Relaxed structures: Fe2Ni5

Films of Fe2Ni5 with (11-20) faces were cut to different thicknesses. Each has the bulk's composition, and bare surfaces. Indices refer to the conventional cell of the ordered crystal (R-3m). On the cubic axes of the simpler crystal in which Fe and Ni aren't told apart, (11-20) is of the type {110}. The in-plane lattice was held at the bulk's, and all atoms relaxed.

Fe2Ni5 (R-3m), spin-polarized, relaxed in PBEsol:
{"group": "R-3m", "cell": {"a": 2.459, "c": 42.422}, "sites": [["Fe", "6c", 0, 0, 0.2148], ["Ni", "3b", 0, 0, 0.5], ["Ni", "6c", 0, 0, 0.0711], ["Ni", "6c", 0, 0, 0.3568]]}

Fe2Ni5 (R-3m), spin-polarized, relaxed in r2SCAN:
{"group": "R-3m", "cell": {"a": 2.485, "c": 42.747}, "sites": [["Fe", "6c", 0, 0, 0.215], ["Ni", "3b", 0, 0, 0.5], ["Ni", "6c", 0, 0, 0.0706], ["Ni", "6c", 0, 0, 0.3566]]}

The (11-20) surface of Fe2Ni5 (R-3m), 3.7 Å film, spin-polarized, relaxed in PBEsol:
21
Lattice="14.2117 0 0 -0.4255 4.2381 0 0 0 15.4592" pbc="T T F"
Ni 7.106 0 6.588
Ni 13.153 0.596 6.596
Fe 4.935 1.22 6.554
Ni 10.999 1.781 6.592
Ni 2.787 2.457 6.592
Fe 8.851 3.018 6.554
Ni 0.633 3.642 6.596
Ni 2.998 0.35 7.73
Fe 9.063 0.897 7.73
Ni 0.853 1.526 7.73
Ni 6.893 2.119 7.73
Ni 12.933 2.713 7.73
Fe 4.723 3.341 7.73
Ni 10.788 3.888 7.73
Ni 7.106 0 8.871
Ni 13.153 0.596 8.864
Fe 4.935 1.22 8.905
Ni 10.999 1.781 8.867
Ni 2.787 2.457 8.867
Fe 8.851 3.018 8.905
Ni 0.633 3.642 8.864

The (11-20) surface of Fe2Ni5 (R-3m), 3.7 Å film, spin-polarized, relaxed in r2SCAN:
21
Lattice="14.3219 -0.0041 0 -0.4301 4.2831 0 0 0 15.4592" pbc="T T F"
Fe 4.96 1.214 6.543
Fe 8.932 3.065 6.543
Ni 7.161 -0.002 6.599
Ni 13.25 0.604 6.579
Ni 11.096 1.811 6.593
Ni 2.796 2.468 6.593
Ni 0.641 3.675 6.579
Ni 3.006 0.345 7.73
Fe 9.145 0.914 7.73
Ni 0.843 1.522 7.73
Ni 6.946 2.14 7.73
Ni 13.049 2.757 7.73
Fe 4.747 3.365 7.73
Ni 10.886 3.934 7.73
Ni 7.161 -0.002 8.86
Ni 13.25 0.604 8.88
Fe 4.96 1.214 8.916
Ni 11.096 1.811 8.866
Ni 2.796 2.468 8.866
Fe 8.932 3.065 8.916
Ni 0.641 3.675 8.88

The (11-20) surface of Fe2Ni5 (R-3m), 4.9 Å film, spin-polarized, relaxed in PBEsol:
28
Lattice="14.2117 0 0 -0.4255 4.2381 0 0 0 16.6888" pbc="T T F"
Fe 4.942 1.235 6.518
Fe 8.844 3.003 6.518
Ni 7.106 0 6.626
Ni 13.146 0.593 6.618
Ni 10.982 1.786 6.627
Ni 2.804 2.452 6.627
Ni 0.64 3.645 6.618
Ni 6.893 2.119 7.648
Ni 3.011 0.349 7.667
Fe 9.059 0.884 7.698
Ni 0.853 1.531 7.69
Ni 12.934 2.707 7.69
Fe 4.727 3.354 7.698
Ni 10.775 3.889 7.667
Ni 7.106 0 9.041
Ni 13.146 0.588 8.999
Fe 4.94 1.235 8.99
Ni 10.988 1.77 9.022
Ni 2.798 2.469 9.022
Fe 8.846 3.003 8.99
Ni 0.64 3.65 8.999
Ni 3.017 0.333 10.062
Ni 0.853 1.526 10.071
Ni 6.893 2.119 10.063
Ni 12.934 2.712 10.071
Ni 10.769 3.905 10.062
Fe 9.057 0.884 10.17
Fe 4.73 3.354 10.17

The (11-20) surface of Fe2Ni5 (R-3m), 4.9 Å film, spin-polarized, relaxed in r2SCAN:
28
Lattice="14.3219 -0.0041 0 -0.4301 4.2831 0 0 0 16.6888" pbc="T T F"
Fe 4.985 1.216 6.436
Fe 8.907 3.063 6.436
Ni 7.161 -0.002 6.629
Ni 13.236 0.598 6.602
Ni 11.066 1.807 6.636
Ni 2.825 2.472 6.636
Ni 0.655 3.681 6.602
Ni 6.946 2.14 7.61
Ni 3.034 0.356 7.652
Fe 9.118 0.905 7.689
Ni 0.851 1.547 7.696
Ni 13.041 2.732 7.696
Fe 4.774 3.374 7.689
Ni 10.858 3.923 7.652
Ni 13.256 0.59 8.992
Fe 4.989 1.233 9
Ni 11.073 1.781 9.036
Ni 2.819 2.498 9.036
Fe 8.903 3.046 9
Ni 0.636 3.689 8.992
Ni 7.161 -0.002 9.078
Ni 3.041 0.331 10.053
Ni 0.87 1.539 10.087
Ni 6.946 2.14 10.06
Ni 13.021 2.74 10.087
Ni 10.851 3.948 10.053
Fe 9.122 0.922 10.253
Fe 4.77 3.357 10.253

The (11-20) surface of Fe2Ni5 (R-3m), 6.1 Å film, spin-polarized, relaxed in PBEsol:
35
Lattice="14.2117 0 0 -0.4255 4.2381 0 0 0 17.9184" pbc="T T F"
Fe 4.941 1.225 6.497
Fe 8.845 3.013 6.497
Ni 7.106 0 6.6
Ni 13.151 0.598 6.611
Ni 10.998 1.788 6.609
Ni 2.788 2.45 6.609
Ni 0.635 3.641 6.611
Ni 3.016 0.346 7.685
Fe 9.063 0.89 7.668
Ni 0.851 1.525 7.702
Ni 6.893 2.119 7.686
Ni 12.935 2.713 7.702
Fe 4.724 3.348 7.668
Ni 10.77 3.892 7.685
Ni 7.106 0 8.959
Ni 13.142 0.589 8.959
Fe 4.939 1.228 8.959
Ni 10.994 1.782 8.959
Ni 2.792 2.456 8.959
Fe 8.847 3.01 8.959
Ni 0.644 3.65 8.959
Ni 3.016 0.346 10.233
Ni 0.851 1.525 10.217
Ni 6.893 2.119 10.232
Ni 12.935 2.713 10.217
Ni 10.77 3.892 10.233
Fe 9.063 0.89 10.251
Fe 4.724 3.348 10.251
Ni 7.106 0 11.318
Ni 13.151 0.598 11.307
Ni 10.998 1.788 11.309
Ni 2.788 2.45 11.309
Ni 0.635 3.641 11.307
Fe 4.941 1.225 11.421
Fe 8.845 3.013 11.421

The (11-20) surface of Fe2Ni5 (R-3m), 6.1 Å film, spin-polarized, relaxed in r2SCAN:
35
Lattice="14.3219 -0.0041 0 -0.4301 4.2831 0 0 0 17.9184" pbc="T T F"
Fe 4.954 1.222 6.449
Fe 8.938 3.057 6.449
Ni 7.161 -0.002 6.606
Ni 13.256 0.603 6.599
Ni 11.1 1.795 6.61
Ni 2.791 2.484 6.61
Ni 0.635 3.676 6.599
Fe 9.141 0.904 7.641
Fe 4.751 3.375 7.641
Ni 3.016 0.366 7.683
Ni 0.841 1.545 7.704
Ni 6.946 2.14 7.667
Ni 13.051 2.734 7.704
Ni 10.876 3.913 7.683
Ni 7.161 -0.002 8.959
Ni 13.241 0.585 8.959
Fe 4.972 1.223 8.959
Ni 11.081 1.779 8.959
Ni 2.811 2.5 8.959
Fe 8.92 3.056 8.959
Ni 0.651 3.694 8.959
Ni 3.016 0.366 10.235
Ni 0.841 1.545 10.214
Ni 13.051 2.734 10.214
Ni 10.876 3.913 10.235
Fe 9.141 0.904 10.278
Ni 6.946 2.14 10.251
Fe 4.751 3.375 10.278
Ni 7.161 -0.002 11.312
Ni 13.256 0.603 11.319
Ni 11.1 1.795 11.308
Ni 2.791 2.484 11.308
Ni 0.635 3.676 11.319
Fe 4.954 1.222 11.47
Fe 8.938 3.057 11.47
